Tetragonal BaCuOF from first principles

The starting structure is that of BaCuSF (P4/nmm), with S replaced by O.

Method
Structure relaxed by PBE in the program GPAW. Also run on that structure: PBE+U (Quantum ESPRESSO; U = 5.5 eV on Cu 3d with ortho-atomic projectors) and rSCAN (Quantum ESPRESSO). Relaxed separately: the machine-learned potential SevenNet-0.

Computing times, on virtual CPUs of a shared server
Method | k-points | One run
PBE (GPAW) | 7×7×3 | not given
PBE+U (Quantum ESPRESSO) | 7×7×3 | 4.2 min on 1 CPU
rSCAN (Quantum ESPRESSO) | 7×7×3 | 6.8 min on 4 CPUs
SevenNet-0 | n/a | under 1 s on 1 CPU
One run is the wall time to compute the 8-atom cell from scratch, at fixed geometry with those k-points, plus any analysis of its bands, orbitals and charges, which differs between methods.

A machine-learned potential finds that this structure, once disturbed, distorts and gains at least 263 meV per atom.

Structure
The crystal is tetragonal (P4/nmm). Its primitive cell in POSCAR format:
BaCuOF
1.0
3.8523 0 0
0 3.8523 0
0 0 8.6327
O F Cu Ba
2 2 2 2
Direct
0 0.5 0.3666
0.5 0 0.6334
0.5 0.5 0
0 0 0
0.5 0.5 0.5
0 0 0.5
0 0.5 0.7989
0.5 0 0.2011

Ba has 4 F at 2.59 Å; Cu has 4 O at 2.24 Å.

Properties
Property | Method and value
Band gap (eV) | PBE gives 0.41, PBE+U gives 1.18, rSCAN gives 0.83
Formation energy (eV/atom) | PBE gives −1.928, SevenNet-0 gives −2.008
Volume per atom (Å³) | PBE gives 16.01, SevenNet-0 gives 16.29
Harmonic-mean electron mass (m_e) | PBE gives 0.431

In PBE the gap is nearly direct; the valence edge is mainly Cu d; the conduction edge is mainly Cu s and O p.

Stability
At 0 K, SevenNet-0 finds it unstable against strain.